Relaxed structures: Zr2HfO6

In Zr2HfO6, every Hf atom was replaced by Ge or Nb. Each began in the structure of Zr2HfO6, and the atoms and the lattice relaxed within its symmetry.

Zr2GeO6 (Immm), held on the lattice of Zr2HfO6, relaxed in PBEsol (VASP):
{"group": "Immm", "cell": {"a": 3.572, "b": 5.052, "c": 10.715}, "sites": [["Ge", "2c", 0, 0, 0.5], ["O", "4g", 0, 0.2615, 0], ["O", "8l", 0, 0.2434, 0.3387], ["Zr", "4i", 0, 0, 0.165]]}
